Relaxed structures: CdZnO2

Biaxial strain was applied to CdZnO2 in the (0001) plane. Positive strain is tensile. Indices refer to the conventional cell of the ordered crystal (P3m1). The atoms and the rest of the lattice relaxed, so that the only stress is the imposed one.

CdZnO2 (P3m1), -2% biaxial strain in the (0001) plane, relaxed in PBEsol (VASP):
{"group": "P3m1", "cell": {"a": 3.312, "c": 5.743}, "sites": [["Cd", "1b", "1/3", "2/3", 0.5164], ["O", "1a", 0, 0, 0.3419], ["O", "1b", "1/3", "2/3", 0.8964], ["Zn", "1a", 0, 0, 0.0059]]}

CdZnO2 (P3m1), -1% biaxial strain in the (0001) plane, relaxed in PBEsol (VASP):
{"group": "P3m1", "cell": {"a": 3.346, "c": 5.69}, "sites": [["Cd", "1b", "1/3", "2/3", 0.5138], ["O", "1a", 0, 0, 0.3441], ["O", "1b", "1/3", "2/3", 0.8986], ["Zn", "1a", 0, 0, 0.0041]]}

CdZnO2 (P3m1), +1% biaxial strain in the (0001) plane, relaxed in PBEsol (VASP):
{"group": "P3m1", "cell": {"a": 3.414, "c": 5.58}, "sites": [["Cd", "1b", "1/3", "2/3", 0.508], ["O", "1a", 0, 0, 0.3489], ["O", "1b", "1/3", "2/3", 0.903], ["Zn", "1a", 0, 0, 0.0006]]}

CdZnO2 (P3m1), +2% biaxial strain in the (0001) plane, relaxed in PBEsol (VASP):
{"group": "P3m1", "cell": {"a": 3.448, "c": 5.522}, "sites": [["Cd", "1b", "1/3", "2/3", 0.5048], ["O", "1a", 0, 0, 0.3516], ["O", "1b", "1/3", "2/3", 0.9052], ["Zn", "1a", 0, 0, 0.9989]]}

CdZnO2 (P3m1), +2% biaxial strain in the (0001) plane, other dimensions held, relaxed in PBEsol (VASP):
{"group": "P3m1", "cell": {"a": 3.448, "c": 5.636}, "sites": [["Cd", "1b", "1/3", "2/3", 0.507], ["O", "1a", 0, 0, 0.3497], ["O", "1b", "1/3", "2/3", 0.902], ["Zn", "1a", 0, 0, 0.002]]}
